Mg4Rh2CoAu (R-3m)

Mg4Rh2CoAu was derived from Mg4Rh2PtAu (R-3m) by replacing Pt by Co.

Method
Structure relaxed by r2SCAN in the program VASP. Also run on that structure: PBEsol+SOC (VASP). Relaxed separately: PBEsol (VASP).

Computing times, on virtual CPUs of a shared Intel Xeon server
Method | k-points | One run
r2SCAN (VASP) | 9×9×9 | 4.5 min on 8 CPUs
PBEsol (VASP) | 9×9×9 | 5.8 min on 2 CPUs
PBEsol+SOC (VASP) | 9×9×9 | 2.5 min on 8 CPUs
mBEEF (VASP) | 9×9×9 | 6.3 min on 6 CPUs
One run is the wall time to compute the 8-atom cell from scratch, at fixed geometry with those k-points, plus any analysis of its bands, orbitals and charges, which differs between methods.

r2SCAN tends to overstate a metal's moments. The density of states is a broadened average over interpolated bands, and can be 20% or more from the value at the Fermi level itself. Bulk Mg4Rh2CoAu was computed with parallel spins. At its relaxed geometry under PBEsol, the lower of two antiparallel starts ends within 15 meV per magnetic atom, so the true order is left open. That test may not hold for r2SCAN, which finds much larger moments.

Structure
The crystal is trigonal (R-3m). Its primitive cell in POSCAR format:
Mg4Rh2CoAu
1.0
2.202 -3.814 0
4.404 0 0
-2.202 1.2713 7.2285
Mg Rh Co Au
4 2 1 1
Direct
0.1219 0.1219 0.3658
0.8781 0.8781 0.6342
0.3722 0.3722 0.1166
0.6278 0.6278 0.8834
0.2492 0.2492 0.7477
0.7508 0.7508 0.2523
0 0 0
0.5 0.5 0.5

Properties
Formation energy (eV/atom): r2SCAN gives −0.384, PBEsol gives −0.304
Spin moment per atom (μB): r2SCAN gives 0.13, PBEsol gives 0.08, PBEsol+SOC gives 0.08
Volume per atom (Å³): r2SCAN gives 15.18, PBEsol gives 14.84
Density of states at E_F (states/eV per atom): r2SCAN gives 0.33, PBEsol gives 0.63, PBEsol+SOC gives 0.65

It has no band gap in r2SCAN, and the states at the Fermi level are mainly Rh d and Co d.

Stability
At 0 K, the machine-learned potential SevenNet-0 finds no imaginary vibration in a supercell of 32 atoms.